Relaxed structures: Si4C3Ge

In Si4C3Ge, every Si atom was replaced by Sn or Pb. Each began in the structure of Si4C3Ge, and the atoms and the lattice relaxed within its symmetry.

Si4C3Ge (P-4m2), relaxed in PBEsol (our DFT code):
{"group": "P-4m2", "cell": {"a": 3.208, "c": 9.591}, "sites": [["C", "1b", 0.5, 0.5, 0], ["C", "2e", 0, 0, 0.22], ["Ge", "1c", 0.5, 0.5, 0.5], ["Si", "2g", 0, 0.5, 0.3258], ["Si", "2g", 0, 0.5, 0.8898]]}

Si4C3Ge (P-4m2), relaxed in PBE+D3(BJ) (CP2K):
{"group": "P-4m2", "cell": {"a": 3.201, "c": 9.581}, "sites": [["C", "1b", 0.5, 0.5, 0], ["C", "2e", 0, 0, 0.2196], ["Ge", "1c", 0.5, 0.5, 0.5], ["Si", "2g", 0, 0.5, 0.3252], ["Si", "2g", 0, 0.5, 0.8899]]}

Sn4C3Ge (P-4m2), relaxed in PBE+D3(BJ) (CP2K):
{"group": "P-4m2", "cell": {"a": 3.757, "c": 10.79}, "sites": [["C", "1b", 0.5, 0.5, 0], ["C", "2e", 0, 0, 0.225], ["Ge", "1c", 0.5, 0.5, 0.5], ["Sn", "2g", 0, 0.5, 0.3398], ["Sn", "2g", 0, 0.5, 0.8872]]}

Pb4C3Ge (P-4m2), relaxed in PBE+D3(BJ) (CP2K):
{"group": "P-4m2", "cell": {"a": 3.867, "c": 11.642}, "sites": [["C", "1b", 0.5, 0.5, 0], ["C", "2e", 0, 0, 0.2244], ["Ge", "1c", 0.5, 0.5, 0.5], ["Pb", "2g", 0, 0.5, 0.3366], ["Pb", "2g", 0, 0.5, 0.8889]]}
